Relaxed structures: NaIrS2

In NaIrS2, every Na atom was replaced by Li or Ag. Each began in the structure of NaIrS2, and the atoms and the lattice relaxed within its symmetry.

NaIrS2 (P-3m1), relaxed in GAM (VASP):
{"group": "P-3m1", "cell": {"a": 3.652, "c": 6.354}, "sites": [["Ir", "1b", 0, 0, 0.5], ["Na", "1a", 0, 0, 0], ["S", "2d", "1/3", "2/3", 0.3182]]}

NaIrS2 (P-3m1), relaxed in r2SCAN+D3(BJ)-ATM (our DFT code):
{"group": "P-3m1", "cell": {"a": 3.626, "c": 6.212}, "sites": [["Ir", "1b", 0, 0, 0.5], ["Na", "1a", 0, 0, 0], ["S", "2d", "1/3", "2/3", 0.3119]]}

NaIrS2 (P-3m1), relaxed in rev-vdW-DF2 (CP2K):
{"group": "P-3m1", "cell": {"a": 3.653, "c": 6.29}, "sites": [["Ir", "1b", 0, 0, 0.5], ["Na", "1a", 0, 0, 0], ["S", "2d", "1/3", "2/3", 0.3146]]}

LiIrS2 (P-3m1), relaxed in GAM (VASP):
{"group": "P-3m1", "cell": {"a": 3.621, "c": 5.739}, "sites": [["Ir", "1b", 0, 0, 0.5], ["Li", "1a", 0, 0, 0], ["S", "2d", "1/3", "2/3", 0.2963]]}

LiIrS2 (P-3m1), relaxed in r2SCAN+D3(BJ)-ATM (our DFT code):
{"group": "P-3m1", "cell": {"a": 3.602, "c": 5.553}, "sites": [["Ir", "1b", 0, 0, 0.5], ["Li", "1a", 0, 0, 0], ["S", "2d", "1/3", "2/3", 0.2871]]}

LiIrS2 (P-3m1), relaxed in rev-vdW-DF2 (CP2K):
{"group": "P-3m1", "cell": {"a": 3.631, "c": 5.571}, "sites": [["Ir", "1b", 0, 0, 0.5], ["Li", "1a", 0, 0, 0], ["S", "2d", "1/3", "2/3", 0.2881]]}

AgIrS2 (P-3m1), unstable to distortion according to a learned potential, relaxed in GAM (VASP):
{"group": "P-3m1", "cell": {"a": 3.635, "c": 6.494}, "sites": [["Ag", "1a", 0, 0, 0], ["Ir", "1b", 0, 0, 0.5], ["S", "2d", "1/3", "2/3", 0.3218]]}

AgIrS2 (P-3m1), unstable to distortion according to a learned potential, relaxed in r2SCAN+D3(BJ)-ATM (our DFT code):
{"group": "P-3m1", "cell": {"a": 3.625, "c": 6.085}, "sites": [["Ag", "1a", 0, 0, 0], ["Ir", "1b", 0, 0, 0.5], ["S", "2d", "1/3", "2/3", 0.3078]]}

AgIrS2 (P-3m1), unstable to distortion according to a learned potential, relaxed in rev-vdW-DF2 (CP2K):
{"group": "P-3m1", "cell": {"a": 3.661, "c": 6.064}, "sites": [["Ag", "1a", 0, 0, 0], ["Ir", "1b", 0, 0, 0.5], ["S", "2d", "1/3", "2/3", 0.3086]]}

AgIrS2 (P-3m1), held on the lattice of NaIrS2, relaxed in r2SCAN (our DFT code):
{"group": "P-3m1", "cell": {"a": 3.638, "c": 6.263}, "sites": [["Ag", "1a", 0, 0, 0], ["Ir", "1b", 0, 0, 0.5], ["S", "2d", "1/3", "2/3", 0.3121]]}

AgIrS2 (P-3m1), held on the lattice of NaIrS2, relaxed in GAM (VASP):
{"group": "P-3m1", "cell": {"a": 3.652, "c": 6.354}, "sites": [["Ag", "1a", 0, 0, 0], ["Ir", "1b", 0, 0, 0.5], ["S", "2d", "1/3", "2/3", 0.3198]]}

AgIrS2 (P-3m1), held on the lattice of NaIrS2, relaxed in r2SCAN+D3(BJ)-ATM (our DFT code):
{"group": "P-3m1", "cell": {"a": 3.626, "c": 6.212}, "sites": [["Ag", "1a", 0, 0, 0], ["Ir", "1b", 0, 0, 0.5], ["S", "2d", "1/3", "2/3", 0.3103]]}

AgIrS2 (P-3m1), held on the lattice of NaIrS2, relaxed in rev-vdW-DF2 (CP2K):
{"group": "P-3m1", "cell": {"a": 3.653, "c": 6.29}, "sites": [["Ag", "1a", 0, 0, 0], ["Ir", "1b", 0, 0, 0.5], ["S", "2d", "1/3", "2/3", 0.3126]]}
